Crystal record: PbSi5Ge6 (P3m1)

PbSi5Ge6 was built from SnSi5Ge6 (P3m1; itself made from SiGe by substitution) by replacing Sn by Pb.

How was it computed?
Structure relaxed by PBE in the program VASP. Relaxed separately: the machine-learned potential PET-OMat-S.

Computing times, on virtual CPUs of a shared server
Method | k-points | One run
PBE (VASP) | 8×8×2 | not given
MS2 (GPAW) | 8×8×2 | 4 min on 4 CPUs
PET-OMat-S | n/a | under 1 s on 1 CPU
One run is the wall time to compute the 12-atom cell from scratch, at fixed geometry with those k-points, plus any analysis of its bands, orbitals and charges, which differs between methods.

The density of states is a broadened average over interpolated bands, and can be 20% or more from the value at the Fermi level itself. The orbitals' densities at the program's own Fermi level add up to more than the PBE density of states. Two such values in three are over 10% too low, and some by half.

Where are the atoms?
The crystal is trigonal, P3m1 (No. 156), with a = 4.029 Å, c = 20.109 Å. Its sites are Si 1a (0, 0, 0.0071), 1b (1/3, 2/3, 0.1668), 1c (2/3, 1/3, 0.3264), 1a (0, 0, 0.4860), 1c (2/3, 1/3, 0.8468); Ge 1b (1/3, 2/3, 0.0460), 1c (2/3, 1/3, 0.2055), 1a (0, 0, 0.3651), 1b (1/3, 2/3, 0.5241), 1c (2/3, 1/3, 0.7274), 1a (0, 0, 0.8860); Pb 1b (1/3, 2/3, 0.6626).

What does the calculation predict?
Method | Formation energy (eV/atom) | Volume per atom (Å³) | Bulk modulus (GPa) | Density of states within 0.4 eV of E_F (states/eV per atom)
PBE | 0.118 | 23.56 | n/a | 0.12
PET-OMat-S | 0.114 | 23.53 | 62 | n/a

It has no band gap in PBE. The tight-binding model GFN1-xTB has no result, as it failed a test of convergence.

What is known of its stability?
At 0 K, PET-OMat-S finds a vibration that is very soft or unstable. In PBE it is unstable against its elements.